Relaxed structures: TiTaNbMo6

In TiTaNbMo6, one Nb atom in 4 was replaced by Zr or Hf. All runs used one cell of 36 atoms, in which the atoms and the lattice relaxed.

TiTaNbMo6 (Fmm2), relaxed in PBEsol:
{"group": "Fmm2", "cell": {"a": 4.527, "b": 13.271, "c": 9.452}, "sites": [["Mo", "8c", 0, 0.1685, 0.4998], ["Mo", "8c", 0, 0.1688, 0.8337], ["Mo", "8c", 0, 0.1701, 0.1666], ["Nb", "4a", 0, 0, 0.6666], ["Ta", "4a", 0, 0, 0.3316], ["Ti", "4a", 0, 0, 0.0017]]}

Zr substituting for Nb in TiTaNbMo6 (Fmm2), 1 in 4, relaxed in r2SCAN:
{"group": "Imm2", "cell": {"a": 9.191, "b": 13.343, "c": 9.525}, "sites": [["Mo", "4d", 0, 0.1704, 0.9165], ["Mo", "4d", 0, 0.171, 0.2475], ["Mo", "4d", 0, 0.1711, 0.5854], ["Mo", "4d", 0, 0.3297, 0.4168], ["Mo", "4d", 0, 0.3307, 0.0838], ["Mo", "4d", 0, 0.3312, 0.7497], ["Mo", "8e", 0.2496, 0.1684, 0.7499], ["Mo", "8e", 0.2497, 0.1688, 0.0836], ["Mo", "8e", 0.25, 0.1709, 0.417], ["Nb", "2b", 0, 0.5, 0.9171], ["Nb", "4c", 0.2499, 0, 0.9173], ["Ta", "2a", 0, 0, 0.0807], ["Ta", "2b", 0, 0.5, 0.5802], ["Ta", "4c", 0.2464, 0.5, 0.0826], ["Ti", "2a", 0, 0, 0.7511], ["Ti", "2b", 0, 0.5, 0.2527], ["Ti", "4c", 0.2466, 0.5, 0.7503], ["Zr", "2a", 0, 0, 0.416]]}

Zr substituting for Nb in TiTaNbMo6 (Fmm2), 1 in 4, relaxed in PBEsol:
{"group": "Imm2", "cell": {"a": 9.094, "b": 13.277, "c": 9.459}, "sites": [["Mo", "4d", 0, 0.17, 0.9165], ["Mo", "4d", 0, 0.1706, 0.2479], ["Mo", "4d", 0, 0.1707, 0.5854], ["Mo", "4d", 0, 0.3301, 0.4166], ["Mo", "4d", 0, 0.3308, 0.0839], ["Mo", "4d", 0, 0.3312, 0.7498], ["Mo", "8e", 0.2497, 0.1683, 0.7499], ["Mo", "8e", 0.2497, 0.1686, 0.0837], ["Mo", "8e", 0.2499, 0.3293, 0.9168], ["Nb", "2b", 0, 0.5, 0.9165], ["Nb", "4c", 0.25, 0, 0.9168], ["Ta", "2a", 0, 0, 0.0812], ["Ta", "2b", 0, 0.5, 0.581], ["Ta", "4c", 0.2465, 0.5, 0.0832], ["Ti", "2a", 0, 0, 0.7513], ["Ti", "2b", 0, 0.5, 0.2522], ["Ti", "4c", 0.2467, 0.5, 0.7501], ["Zr", "2a", 0, 0, 0.4159]]}

Hf substituting for Nb in TiTaNbMo6 (Fmm2), 1 in 4, relaxed in r2SCAN:
{"group": "Imm2", "cell": {"a": 9.188, "b": 13.335, "c": 9.524}, "sites": [["Hf", "2a", 0, 0, 0.4161], ["Mo", "4d", 0, 0.1706, 0.9166], ["Mo", "4d", 0, 0.1709, 0.2475], ["Mo", "4d", 0, 0.1711, 0.5854], ["Mo", "4d", 0, 0.3297, 0.4168], ["Mo", "4d", 0, 0.3308, 0.0836], ["Mo", "4d", 0, 0.3313, 0.7499], ["Mo", "8e", 0.2491, 0.1702, 0.4169], ["Mo", "8e", 0.2495, 0.1684, 0.75], ["Mo", "8e", 0.2496, 0.1689, 0.0835], ["Nb", "2b", 0, 0.5, 0.9172], ["Nb", "4c", 0.2496, 0, 0.9174], ["Ta", "2a", 0, 0, 0.082], ["Ta", "2b", 0, 0.5, 0.5801], ["Ta", "4c", 0.2464, 0.5, 0.0827], ["Ti", "2a", 0, 0, 0.7499], ["Ti", "2b", 0, 0.5, 0.2527], ["Ti", "4c", 0.2465, 0.5, 0.7501]]}

Hf substituting for Nb in TiTaNbMo6 (Fmm2), 1 in 4, relaxed in PBEsol:
{"group": "Imm2", "cell": {"a": 9.095, "b": 13.268, "c": 9.457}, "sites": [["Hf", "2a", 0, 0, 0.4161], ["Mo", "4d", 0, 0.1702, 0.9165], ["Mo", "4d", 0, 0.1707, 0.2479], ["Mo", "4d", 0, 0.1707, 0.5853], ["Mo", "4d", 0, 0.3301, 0.4166], ["Mo", "4d", 0, 0.3309, 0.0837], ["Mo", "4d", 0, 0.3313, 0.7499], ["Mo", "8e", 0.2493, 0.17, 0.4168], ["Mo", "8e", 0.2496, 0.1684, 0.7501], ["Mo", "8e", 0.2496, 0.1688, 0.0835], ["Nb", "2b", 0, 0.5, 0.9165], ["Nb", "4c", 0.2497, 0, 0.9169], ["Ta", "2a", 0, 0, 0.0824], ["Ta", "2b", 0, 0.5, 0.5808], ["Ta", "4c", 0.2465, 0.5, 0.0834], ["Ti", "2a", 0, 0, 0.7502], ["Ti", "2b", 0, 0.5, 0.2523], ["Ti", "4c", 0.2466, 0.5, 0.7499]]}
